Monoclinic WMo3S3Te5 from first principles

The starting structure is that of MoTe2 (P6_3/mmc), with 3/8 of the Te replaced by S and 1/4 of the Mo replaced by W in one ordered arrangement.

The geometry is from rev-vdW-DF2 (VASP, 450 eV cutoff) under symmetry constraints. Single-point runs followed with the hybrid HSE06@PBE (GPAW) and r2SCAN (VASP).

Computing times, on virtual CPUs of a shared server
Method | k-points | One run
rev-vdW-DF2 (VASP) | 5×8×2 | not given
r2SCAN (VASP) | 5×8×2 | not given
HSE06@PBE (GPAW) | 3×4×1 | 1.9 min on 2 CPUs
One run is the wall time to compute the 12-atom cell from scratch, at fixed geometry with those k-points, plus any analysis of its bands, orbitals and charges, which differs between methods.

The HSE06@PBE k-mesh misses a band edge, which was reached by a step of 0.14 eV along the rev-vdW-DF2 bands. Spin-orbit coupling is left out of the properties listed below, though the crystal holds Te and W. The formation energy's elemental references include the S8 molecule.

data_WMo3S3Te5
_symmetry_space_group_name_H-M 'Pm'
_symmetry_Int_Tables_number 6
_cell_length_a 5.829
_cell_length_b 3.393
_cell_length_c 13.951
_cell_angle_alpha 90
_cell_angle_beta 92.2
_cell_angle_gamma 90
loop_
_atom_site_label
_atom_site_fract_x
_atom_site_fract_y
_atom_site_fract_z
S1 0.1281 0 0.1447
S2 0.37 0.5 0.8625
S3 0.647 0.5 0.3519
Mo1 0.3052 0.5 0.248
Mo2 0.2048 0 0.7562
Mo3 0.8044 0 0.2479
Te1 0.3494 0.5 0.618
Te2 0.1511 0 0.3854
Te3 0.8497 0 0.6249
Te4 0.6249 0.5 0.1095
Te5 0.8792 0 0.8922
W1 0.6864 0.5 0.7587

Property | rev-vdW-DF2 | HSE06@PBE | r2SCAN
Band gap (eV) | 0.72 | 1.17 | 0.85
Formation energy (eV/atom) | −0.474 | n/a | n/a
Volume per atom (Å³) | 22.98 | n/a | n/a
Harmonic-mean hole mass (m_e) | 2.12 | n/a | 1.84

In rev-vdW-DF2 the gap is indirect.